Relaxed structures: Sr2ZnN2

In Sr2ZnN2, one Sr atom in 10 was replaced by Sc, Y or Bi. All runs used one cell of 25 atoms, in which the atoms and the lattice relaxed.

Sc substituting for Sr in Sr2ZnN2 (I4/mmm), 1 in 10, spin-polarized, relaxed in r2SCAN (VASP):
{"group": "I4", "cell": {"a": 8.485, "c": 12.678}, "sites": [["N", "2a", 0, 0, 0.2374], ["N", "2a", 0, 0, 0.5286], ["N", "8c", 0.0901, 0.7288, 0.048], ["N", "8c", 0.1004, 0.701, 0.758], ["Sc", "2a", 0, 0, 0.0686], ["Sr", "2a", 0, 0, 0.7389], ["Sr", "8c", 0.0978, 0.699, 0.2443], ["Sr", "8c", 0.1058, 0.6967, 0.5578], ["Zn", "2a", 0, 0, 0.3852], ["Zn", "8c", 0.0924, 0.7241, 0.9023]]}

Sc substituting for Sr in Sr2ZnN2 (I4/mmm), 1 in 10, spin-polarized, relaxed in PBEsol (VASP) (doubtful):
{"group": "I4", "cell": {"a": 8.421, "c": 12.579}, "sites": [["N", "2a", 0, 0, 0.2379], ["N", "2a", 0, 0, 0.5323], ["N", "8c", 0.0888, 0.733, 0.0477], ["N", "8c", 0.1, 0.7016, 0.7567], ["Sc", "2a", 0, 0, 0.0727], ["Sr", "2a", 0, 0, 0.7388], ["Sr", "8c", 0.0984, 0.6988, 0.2442], ["Sr", "8c", 0.1074, 0.6971, 0.5572], ["Zn", "2a", 0, 0, 0.3873], ["Zn", "8c", 0.0945, 0.7176, 0.9019]]}

Y substituting for Sr in Sr2ZnN2 (I4/mmm), 1 in 10, spin-polarized, relaxed in r2SCAN (VASP):
{"group": "I4", "cell": {"a": 8.538, "c": 12.742}, "sites": [["N", "2a", 0, 0, 0.2432], ["N", "2a", 0, 0, 0.5322], ["N", "8c", 0.0933, 0.7192, 0.0466], ["N", "8c", 0.1007, 0.6996, 0.7574], ["Sr", "2a", 0, 0, 0.7409], ["Sr", "8c", 0.0989, 0.698, 0.2447], ["Sr", "8c", 0.1015, 0.698, 0.5579], ["Y", "2a", 0, 0, 0.0636], ["Zn", "2a", 0, 0, 0.3893], ["Zn", "8c", 0.0947, 0.7177, 0.9013]]}

Y substituting for Sr in Sr2ZnN2 (I4/mmm), 1 in 10, spin-polarized, relaxed in PBEsol (VASP) (doubtful):
{"group": "I4", "cell": {"a": 8.473, "c": 12.608}, "sites": [["N", "2a", 0, 0, 0.2424], ["N", "2a", 0, 0, 0.5352], ["N", "8c", 0.0927, 0.7216, 0.0469], ["N", "8c", 0.1002, 0.7006, 0.7562], ["Sr", "2a", 0, 0, 0.7402], ["Sr", "8c", 0.0995, 0.6981, 0.2451], ["Sr", "8c", 0.1024, 0.698, 0.5571], ["Y", "2a", 0, 0, 0.0656], ["Zn", "2a", 0, 0, 0.3905], ["Zn", "8c", 0.0964, 0.7135, 0.9011]]}

Bi substituting for Sr in Sr2ZnN2 (I4/mmm), 1 in 10, spin-polarized, relaxed in r2SCAN (VASP):
{"group": "I4", "cell": {"a": 8.546, "c": 12.951}, "sites": [["Bi", "2a", 0, 0, 0.0376], ["N", "2a", 0, 0, 0.2703], ["N", "2a", 0, 0, 0.5512], ["N", "8c", 0.0995, 0.7022, 0.041], ["N", "8c", 0.0998, 0.6975, 0.7572], ["Sr", "2a", 0, 0, 0.7472], ["Sr", "8c", 0.0974, 0.707, 0.2391], ["Sr", "8c", 0.1002, 0.7002, 0.5603], ["Zn", "2a", 0, 0, 0.4102], ["Zn", "8c", 0.099, 0.6997, 0.8982]]}

Bi substituting for Sr in Sr2ZnN2 (I4/mmm), 1 in 10, spin-polarized, relaxed in PBEsol (VASP):
{"group": "I4", "cell": {"a": 8.488, "c": 12.789}, "sites": [["Bi", "2a", 0, 0, 0.044], ["N", "2a", 0, 0, 0.263], ["N", "2a", 0, 0, 0.5481], ["N", "8c", 0.0995, 0.7022, 0.0432], ["N", "8c", 0.1, 0.6984, 0.7567], ["Sr", "2a", 0, 0, 0.7459], ["Sr", "8c", 0.0977, 0.705, 0.2399], ["Sr", "8c", 0.1005, 0.7001, 0.5595], ["Zn", "2a", 0, 0, 0.4055], ["Zn", "8c", 0.0987, 0.7016, 0.8991]]}
